Relaxed structures: SrY2Ni4Ga2

One point defect at a time was put into SrY2Ni4Ga2: Ni vacancy (9-fold site); Ni vacancy (8-fold site). The perfect cell has 27 atoms. Its lattice was held, and the atoms relaxed.

SrY2Ni4Ga2 (C2/m), relaxed in r2SCAN+rVV10:
{"group": "C2/m", "cell": {"a": 10.271, "b": 4.091, "c": 7.953, "beta": 99.36}, "sites": [["Ga", "4i", 0.1824, 0.5, 0.7759], ["Ni", "4i", 0.0908, 0, 0.6257], ["Ni", "4i", 0.242, 0.5, 0.0891], ["Sr", "2a", 0, 0, 0], ["Y", "4i", 0.1222, 0.5, 0.3837]]}

A neutral Ni vacancy (9-fold site) in SrY2Ni4Ga2 (C2/m), 27-atom cell, relaxed in r2SCAN:
26
Lattice="1.2819 0 -7.8793 -5.1646 -6.1567 0.0124 -5.1646 6.1567 0.0124" pbc="T T T"
Ni -6.66 -2.045 -7.155
Ni -1.514 0 -7.191
Ni -6.66 2.045 -7.155
Ga -0.9 -2.075 -6.111
Ga -0.9 2.075 -6.111
Ga -6.115 0 -6.045
Ni -0.224 0 -5.037
Y -3.131 -4.122 -4.855
Ni -5.317 -2.041 -4.89
Ni -5.317 2.041 -4.89
Y -3.131 4.122 -4.855
Y -3.132 0 -4.84
Y -5.975 -4.071 -3.036
Y -5.899 0 -2.96
Y -5.975 4.071 -3.036
Ni -3.746 -2.101 -2.928
Ni -3.746 2.101 -2.928
Ga -2.967 0 -1.804
Ga -8.094 -2.06 -1.723
Ga -8.094 2.06 -1.723
Ni -2.358 -2.017 -0.686
Ni -2.358 2.017 -0.686
Ni -7.496 0 -0.642
Sr -5.149 -2.063 0.012
Sr -10.305 0 -0.019
Sr -5.149 2.063 0.012

A neutral Ni vacancy (9-fold site) in SrY2Ni4Ga2 (C2/m), 27-atom cell, relaxed in PBEsol:
26
Lattice="1.254 0 -7.8374 -5.0972 -6.1097 0.005 -5.0972 6.1097 0.005" pbc="T T T"
Ni -1.513 0 -7.156
Ni -6.592 -2.03 -7.132
Ni -6.592 2.03 -7.132
Ga -0.893 -2.055 -6.073
Ga -0.893 2.055 -6.073
Ga -6.036 0 -6.016
Ni -0.208 0 -4.975
Ni -5.239 -2.029 -4.872
Ni -5.239 2.029 -4.872
Y -3.088 -4.094 -4.841
Y -3.089 0 -4.83
Y -3.088 4.094 -4.841
Y -5.907 -4.041 -3.018
Y -5.837 0 -2.954
Y -5.907 4.041 -3.018
Ni -3.713 -2.081 -2.927
Ni -3.713 2.081 -2.927
Ga -2.94 0 -1.801
Ga -8.003 -2.031 -1.743
Ga -8.003 2.031 -1.743
Ni -2.323 -2.01 -0.688
Ni -2.323 2.01 -0.688
Ni -7.39 0 -0.646
Sr -5.082 -2.047 0.005
Sr -10.176 0 -0.026
Sr -5.082 2.047 0.005

A neutral Ni vacancy (9-fold site) in SrY2Ni4Ga2 (C2/m), 27-atom cell, relaxed in r2SCAN+rVV10:
26
Lattice="1.2749 0 -7.8503 -5.1354 -6.137 0.0125 -5.1354 6.137 0.0125" pbc="T T T"
Ni -1.509 0 -7.165
Ni -6.625 -2.039 -7.131
Ni -6.625 2.039 -7.131
Ga -0.896 -2.068 -6.085
Ga -0.896 2.068 -6.085
Ga -6.079 0 -6.022
Ni -0.213 0 -5.013
Ni -5.283 -2.035 -4.874
Ni -5.283 2.035 -4.874
Y -3.113 -4.111 -4.841
Y -3.114 0 -4.828
Y -3.113 4.111 -4.841
Y -5.937 -4.062 -3.017
Y -5.937 4.062 -3.017
Ni -3.728 -2.093 -2.916
Y -5.869 0 -2.945
Ni -3.728 2.093 -2.916
Ga -2.95 0 -1.798
Ga -8.051 -2.05 -1.722
Ga -8.051 2.05 -1.722
Ni -2.342 -2.013 -0.682
Ni -2.342 2.013 -0.682
Ni -7.453 0 -0.638
Sr -5.12 -2.056 0.012
Sr -10.248 0 -0.018
Sr -5.12 2.056 0.012

A neutral Ni vacancy (8-fold site) in SrY2Ni4Ga2 (C2/m), 27-atom cell, relaxed in r2SCAN:
26
Lattice="1.2819 0 -7.8793 -5.1646 -6.1567 0.0124 -5.1646 6.1567 0.0124" pbc="T T T"
Sr -3.87 -2.075 -7.849
Sr -3.87 2.075 -7.849
Ni -1.446 0 -7.188
Ni -6.655 -2.073 -7.135
Ni -6.655 2.073 -7.135
Ga -0.867 -2.037 -6.112
Ga -6.1 0 -6.085
Ga -0.867 2.037 -6.112
Ni -5.324 -2.036 -4.925
Ni -0.144 0 -4.947
Ni -5.324 2.036 -4.925
Y -3.114 -4.087 -4.819
Y -3.113 0 -4.845
Y -3.114 4.087 -4.819
Y -5.945 -4.085 -2.995
Ni -8.938 0 -3.008
Y -5.977 0 -3.031
Y -5.945 4.085 -2.995
Ni -3.787 -2.009 -2.93
Ni -3.787 2.009 -2.93
Ga -8.173 -2.026 -1.736
Ga -3.023 0 -1.735
Ga -8.173 2.026 -1.736
Ni -2.384 -2.071 -0.701
Ni -2.384 2.071 -0.701
Sr -10.134 0 -0.035

A neutral Ni vacancy (8-fold site) in SrY2Ni4Ga2 (C2/m), 27-atom cell, relaxed in PBEsol:
26
Lattice="1.254 0 -7.8374 -5.0972 -6.1097 0.005 -5.0972 6.1097 0.005" pbc="T T T"
Sr -3.832 -2.054 -7.816
Sr -3.832 2.054 -7.816
Ni -1.444 0 -7.157
Ni -6.588 -2.052 -7.113
Ni -6.588 2.052 -7.113
Ga -0.86 -2.026 -6.076
Ga -6.03 0 -6.058
Ga -0.86 2.026 -6.076
Ni -5.249 -2.019 -4.899
Ni -0.135 0 -4.922
Ni -5.249 2.019 -4.899
Y -3.072 -4.054 -4.809
Y -3.072 0 -4.833
Y -3.072 4.054 -4.809
Y -5.877 -4.057 -2.983
Ni -8.83 0 -3.004
Y -5.91 0 -3.009
Y -5.877 4.057 -2.983
Ni -3.75 -2.002 -2.925
Ni -3.75 2.002 -2.925
Ga -8.072 -1.999 -1.739
Ga -2.979 0 -1.744
Ga -8.072 1.999 -1.739
Ni -2.349 -2.058 -0.702
Ni -2.349 2.058 -0.702
Sr -10.016 0 -0.043

A neutral Ni vacancy (8-fold site) in SrY2Ni4Ga2 (C2/m), 27-atom cell, relaxed in r2SCAN+rVV10:
26
Lattice="1.2749 0 -7.8503 -5.1354 -6.137 0.0125 -5.1354 6.137 0.0125" pbc="T T T"
Sr -3.849 -2.065 -7.82
Sr -3.849 2.065 -7.82
Ni -1.441 0 -7.163
Ni -6.62 -2.064 -7.113
Ni -6.62 2.064 -7.113
Ga -0.862 -2.032 -6.087
Ga -6.064 0 -6.062
Ga -0.862 2.032 -6.087
Ni -5.29 -2.029 -4.907
Ni -0.138 0 -4.932
Ni -5.29 2.029 -4.907
Y -3.095 -4.073 -4.807
Y -3.095 0 -4.832
Y -3.095 4.073 -4.807
Y -5.912 -4.072 -2.978
Ni -8.89 0 -2.995
Y -5.947 0 -3.009
Y -5.912 4.072 -2.978
Ni -3.768 -2.005 -2.917
Ni -3.768 2.005 -2.917
Ga -8.126 -2.017 -1.73
Ga -3.004 0 -1.732
Ga -8.126 2.017 -1.73
Ni -2.368 -2.065 -0.697
Ni -2.368 2.065 -0.697
Sr -10.081 0 -0.034
